Relaxed structures: LaFeSi2

In LaFeSi2, a fraction x of the Si atoms was replaced by Ge. Every composition used one cell of 16 atoms with 8 of these sites, and the atoms and the lattice relaxed.

LaFeSi2 (P21/m), relaxed in r2SCAN:
{"group": "P2_1/m", "cell": {"a": 4.398, "b": 4.09, "c": 8.188, "beta": 104.34}, "sites": [["Fe", "2e", 0.382, 0.75, 0.6066], ["La", "2e", 0.1107, 0.75, 0.2076], ["Si", "2e", 0.1775, 0.25, 0.4988], ["Si", "2e", 0.4521, 0.75, 0.901]]}

LaFeSi2 (P21/m), relaxed in PBEsol:
{"group": "P2_1/m", "cell": {"a": 4.362, "b": 4.057, "c": 8.116, "beta": 104.44}, "sites": [["Fe", "2e", 0.3827, 0.75, 0.6072], ["La", "2e", 0.1094, 0.75, 0.2069], ["Si", "2e", 0.1771, 0.25, 0.4981], ["Si", "2e", 0.4522, 0.75, 0.9013]]}

La4Fe4Si5Ge3 (Cm), relaxed in PBEsol:
{"group": "Cm", "cell": {"a": 8.746, "b": 8.244, "c": 8.256, "beta": 106.37}, "sites": [["Fe", "2a", 0.2328, 0, 0.6019], ["Fe", "2a", 0.2408, 0.5, 0.6057], ["Fe", "4b", 0.0124, 0.2451, 0.3917], ["Ge", "2a", 0.3521, 0.5, 0.9032], ["Ge", "2a", 0.3526, 0, 0.9016], ["Ge", "2a", 0.4666, 0, 0.5003], ["La", "2a", 0.172, 0, 0.2081], ["La", "2a", 0.1732, 0.5, 0.208], ["La", "4b", 0.0774, 0.2486, 0.7907], ["Si", "2a", 0.4633, 0.5, 0.5006], ["Si", "4b", 0.2838, 0.2517, 0.498], ["Si", "4b", 0.3998, 0.2503, 0.1048]]}

La4Fe4Si3Ge5 (Cm), relaxed in PBEsol:
{"group": "Cm", "cell": {"a": 8.779, "b": 8.342, "c": 8.285, "beta": 106.3}, "sites": [["Fe", "2a", 0.2354, 0.5, 0.6037], ["Fe", "2a", 0.2383, 0, 0.6113], ["Fe", "4b", 0.0119, 0.2505, 0.3949], ["Ge", "2a", 0.3538, 0.5, 0.896], ["Ge", "4b", 0.2842, 0.2497, 0.4994], ["Ge", "4b", 0.3967, 0.2442, 0.1004], ["La", "2a", 0.1694, 0, 0.2102], ["La", "2a", 0.174, 0.5, 0.2094], ["La", "4b", 0.0786, 0.2508, 0.7911], ["Si", "2a", 0.3507, 0, 0.8963], ["Si", "2a", 0.4669, 0, 0.5006], ["Si", "2a", 0.4685, 0.5, 0.5008]]}

La2Fe2SiGe3 (Pm), relaxed in r2SCAN:
{"group": "Pm", "cell": {"a": 4.423, "b": 4.221, "c": 8.317, "beta": 104.24}, "sites": [["Fe", "1a", 0.6176, 0, 0.396], ["Fe", "1b", 0.3774, 0.5, 0.6039], ["Ge", "1a", 0.5635, 0, 0.1039], ["Ge", "1b", 0.4365, 0.5, 0.8959], ["Ge", "1b", 0.8187, 0.5, 0.5003], ["La", "1a", 0.8811, 0, 0.7893], ["La", "1b", 0.1197, 0.5, 0.2103], ["Si", "1a", 0.1857, 0, 0.5004]]}

La2Fe2SiGe3 (Pm), relaxed in PBEsol:
{"group": "Pm", "cell": {"a": 4.389, "b": 4.186, "c": 8.244, "beta": 104.47}, "sites": [["Fe", "1a", 0.6169, 0, 0.3953], ["Fe", "1b", 0.3786, 0.5, 0.6045], ["Ge", "1a", 0.5629, 0, 0.1034], ["Ge", "1b", 0.4371, 0.5, 0.8965], ["Ge", "1b", 0.8194, 0.5, 0.5007], ["La", "1a", 0.8815, 0, 0.7895], ["La", "1b", 0.1192, 0.5, 0.2101], ["Si", "1a", 0.1845, 0, 0.5]]}

LaFeGe2 (P21/m), relaxed in r2SCAN:
{"group": "P2_1/m", "cell": {"a": 4.45, "b": 4.293, "c": 8.332, "beta": 104.49}, "sites": [["Fe", "2e", 0.3783, 0.75, 0.6074], ["Ge", "2e", 0.189, 0.25, 0.5002], ["Ge", "2e", 0.4374, 0.75, 0.8967], ["La", "2e", 0.1201, 0.75, 0.21]]}

LaFeGe2 (P21/m), relaxed in PBEsol:
{"group": "P2_1/m", "cell": {"a": 4.414, "b": 4.252, "c": 8.262, "beta": 104.73}, "sites": [["Fe", "2e", 0.3794, 0.75, 0.6082], ["Ge", "2e", 0.1879, 0.25, 0.4999], ["Ge", "2e", 0.4382, 0.75, 0.8975], ["La", "2e", 0.1197, 0.75, 0.2101]]}
